Relaxed structures: La2Pd6Sn

One point defect at a time was put into La2Pd6Sn: Pd interstitial; La interstitial. The perfect cell has 27 atoms. Its lattice was held, and the atoms relaxed.

La2Pd6Sn (P-3), relaxed in r2SCAN:
{"group": "P-3", "cell": {"a": 5.802, "c": 6.18}, "sites": [["La", "2d", "1/3", "2/3", 0.8051], ["Pd", "6g", 0.174, 0.3483, 0.3217], ["Sn", "1a", 0, 0, 0]]}

La2Pd6Sn (P-3), relaxed in PBEsol:
{"group": "P-3", "cell": {"a": 5.735, "c": 6.136}, "sites": [["La", "2d", "1/3", "2/3", 0.1943], ["Pd", "6g", 0.1739, 0.8258, 0.677], ["Sn", "1a", 0, 0, 0]]}

A neutral Pd interstitial in La2Pd6Sn (P-3), 27-atom cell, relaxed in r2SCAN:
28
Lattice="5.8018 0 6.1797 -2.9009 5.0245 6.1797 -2.9009 -5.0245 6.1797" pbc="T T T"
Pd -1.501 -0.831 4.051
Pd 1.625 -0.861 4.187
Pd -0.018 1.716 4.276
Sn 0.006 -0.148 6.139
Sn -2.882 -4.832 6.22
Pd -1.441 -2.488 6.179
La 2.889 -1.645 7.327
La -0.017 3.422 7.305
La -3.168 -1.54 7.871
Pd -1.45 0.927 8.069
Pd 1.47 0.853 8.095
Pd -2.857 3.352 8.083
Pd 4.202 0.905 8.172
Pd -1.373 -4.15 8.306
Pd 0.078 -1.734 8.28
Pd 2.848 -3.248 10.258
Pd 0.187 1.777 10.318
Pd -1.463 -0.965 10.398
Pd 1.549 -0.834 10.392
Pd 1.456 4.215 10.444
Pd -4.326 -0.884 10.472
La -2.609 1.585 10.673
La 0.038 -3.335 11.212
La 2.944 1.646 11.234
Sn 0.014 0.022 12.36
Pd -1.523 0.877 14.326
Pd 1.49 1.01 14.321
Pd -0.162 -1.733 14.401

A neutral Pd interstitial in La2Pd6Sn (P-3), 27-atom cell, relaxed in PBEsol:
28
Lattice="5.7347 0 6.1359 -2.8674 4.9664 6.1359 -2.8674 -4.9664 6.1359" pbc="T T T"
Pd -1.475 -0.826 4.018
Pd 1.594 -0.857 4.145
Pd -0.019 1.702 4.246
Pd -1.422 -2.461 6.135
Sn 0.01 -0.141 6.1
Sn -2.852 -4.782 6.172
La 2.859 -1.626 7.273
La -0.018 3.38 7.255
La -3.12 -1.523 7.819
Pd 1.464 0.842 8.046
Pd -1.43 0.909 8.03
Pd -2.823 3.308 8.025
Pd 4.166 0.901 8.127
Pd 0.078 -1.713 8.227
Pd -1.367 -4.096 8.253
Pd 2.814 -3.21 10.181
Pd 0.18 1.752 10.238
Pd -1.444 -0.946 10.318
Pd 1.537 -0.821 10.315
Pd -4.28 -0.866 10.378
Pd 1.429 4.168 10.362
La -2.59 1.567 10.591
La 0.034 -3.297 11.135
La 2.911 1.63 11.153
Sn 0.013 0.022 12.272
Pd -1.512 0.864 14.229
Pd 1.469 0.989 14.225
Pd -0.155 -1.709 14.305

A neutral La interstitial in La2Pd6Sn (P-3), 27-atom cell, relaxed in r2SCAN:
28
Lattice="5.8018 0 6.1797 -2.9009 5.0245 6.1797 -2.9009 -5.0245 6.1797" pbc="T T T"
Pd -1.408 -0.715 4.071
Pd 1.611 -1.048 4.335
Pd -0.195 1.917 4.297
Sn 0.07 -0.009 6.101
La -0.04 -3.298 6.891
La -3.057 -1.593 7.356
La 2.946 -1.537 7.357
La -0.007 3.285 7.356
Pd -1.571 0.906 7.896
Pd -2.914 3.322 7.894
Pd 1.538 0.926 8.126
Pd 4.218 0.982 8.126
Pd -1.785 -4.355 8.563
Pd -0.08 -1.259 8.562
La -2.939 1.728 10.164
Pd -4.491 -0.75 10.253
Pd -0.019 1.622 10.251
Pd 2.99 -2.995 10.514
Pd -1.816 -0.826 10.513
Pd 1.654 -0.745 10.477
Pd 1.326 4.009 10.477
La -0.039 -3.297 11.107
La 2.862 1.727 11.174
Sn 2.86 -4.847 12.281
Sn -0.147 -0.011 12.28
Pd 1.466 0.95 14.077
Pd -0.071 -1.75 14.306
Pd -1.154 0.744 14.742

A neutral La interstitial in La2Pd6Sn (P-3), 27-atom cell, relaxed in PBEsol:
28
Lattice="5.7347 0 6.1359 -2.8674 4.9664 6.1359 -2.8674 -4.9664 6.1359" pbc="T T T"
Pd -1.393 -0.719 4.066
Pd 1.572 -1.016 4.262
Pd -0.185 1.889 4.27
Sn 0.089 -0.005 6.07
La -0.039 -3.26 6.722
La -3.012 -1.578 7.312
La 2.904 -1.526 7.312
La -0.008 3.257 7.311
Pd -1.532 0.874 7.861
Pd -2.872 3.312 7.859
Pd 1.512 0.907 8.103
Pd 4.18 0.967 8.104
Pd -1.701 -4.237 8.48
Pd -0.053 -1.333 8.479
La -2.905 1.708 10.047
Pd -4.428 -0.736 10.204
Pd -0.028 1.61 10.202
Pd 2.949 -2.987 10.398
Pd -1.767 -0.809 10.397
Pd 1.627 -0.74 10.406
Pd 1.311 3.971 10.406
La -0.039 -3.259 11.056
La 2.829 1.707 11.113
Sn 2.813 -4.776 12.207
Sn -0.151 -0.03 12.206
Pd 1.42 0.932 13.998
Pd -0.073 -1.718 14.24
Pd -1.231 0.757 14.616
